Relaxed structures: K2OsCl3Br3

In K2OsCl3Br3, every K atom was replaced by Na, Rb, Cs or Tl. Each began in the structure of K2OsCl3Br3, and the atoms and the lattice relaxed within its symmetry.

Rb2OsCl3Br3 (Fmm2), held on the lattice of K2OsCl3Br3, spin-polarized, relaxed in PBEsol (GPAW):
{"group": "Fmm2", "cell": {"a": 9.78, "b": 10.069, "c": 10.003}, "sites": [["Br", "4a", 0, 0, 0.7552], ["Br", "8c", 0, 0.2459, 0.0012], ["Cl", "4a", 0, 0, 0.2347], ["Cl", "8d", 0.2369, 0, 0.0016], ["Os", "4a", 0, 0, 0.0018], ["Rb", "8b", 0.25, 0.25, 0.2514]]}
